Relaxed structures: TaHfSe4

In TaHfSe4, one Se atom in 16 (next to 3 Hf) was replaced by As, Br or I. All runs used one cell of 24 atoms, in which the atoms and the lattice relaxed.

As substituting for Se (next to 3 Hf) in TaHfSe4 (P-6m2), 1 in 16, relaxed in PBE+D3(BJ) (VASP):
{"group": "P3m1", "cell": {"a": 7.042, "c": 12.59}, "sites": [["As", "1a", 0, 0, 0.1375], ["Hf", "1c", "2/3", "1/3", 0.0042], ["Hf", "3d", 0.1665, 0.3331, 0.9999], ["Se", "1a", 0, 0, 0.8642], ["Se", "1c", "2/3", "1/3", 0.3687], ["Se", "1c", "2/3", "1/3", 0.6293], ["Se", "3d", 0.0004, 0.5002, 0.1368], ["Se", "3d", 0.1656, 0.3312, 0.3677], ["Se", "3d", 0.1666, 0.3332, 0.6306], ["Se", "3d", 0.5008, 0.0017, 0.8651], ["Ta", "1a", 0, 0, 0.4998], ["Ta", "3d", 0.0021, 0.5011, 0.4988]]}

Br substituting for Se (next to 3 Hf) in TaHfSe4 (P-6m2), 1 in 16, relaxed in PBE+D3(BJ) (VASP):
{"group": "P3m1", "cell": {"a": 7.037, "c": 12.75}, "sites": [["Br", "1a", 0, 0, 0.1384], ["Hf", "1c", "2/3", "1/3", 0.0015], ["Hf", "3d", 0.1706, 0.3413, 0.9955], ["Se", "1a", 0, 0, 0.8693], ["Se", "1c", "2/3", "1/3", 0.3691], ["Se", "1c", "2/3", "1/3", 0.6334], ["Se", "3d", 0.0022, 0.5011, 0.1333], ["Se", "3d", 0.1672, 0.3344, 0.6297], ["Se", "3d", 0.1676, 0.3353, 0.3726], ["Se", "3d", 0.5004, 0.0008, 0.8633], ["Ta", "1a", 0, 0, 0.5007], ["Ta", "3d", 0.5037, 0.0074, 0.5015]]}

I substituting for Se (next to 3 Hf) in TaHfSe4 (P-6m2), 1 in 16, relaxed in PBE+D3(BJ) (VASP):
{"group": "P3m1", "cell": {"a": 7.061, "c": 12.863}, "sites": [["Hf", "1c", "2/3", "1/3", 0.9989], ["Hf", "3d", 0.171, 0.342, 0.9912], ["I", "1a", 0, 0, 0.1499], ["Se", "1a", 0, 0, 0.868], ["Se", "1c", "2/3", "1/3", 0.371], ["Se", "1c", "2/3", "1/3", 0.6353], ["Se", "3d", 0.0026, 0.5013, 0.1284], ["Se", "3d", 0.1675, 0.335, 0.6299], ["Se", "3d", 0.1683, 0.3367, 0.3768], ["Se", "3d", 0.501, 0.0019, 0.8612], ["Ta", "1a", 0, 0, 0.5031], ["Ta", "3d", 0.5055, 0.011, 0.5037]]}
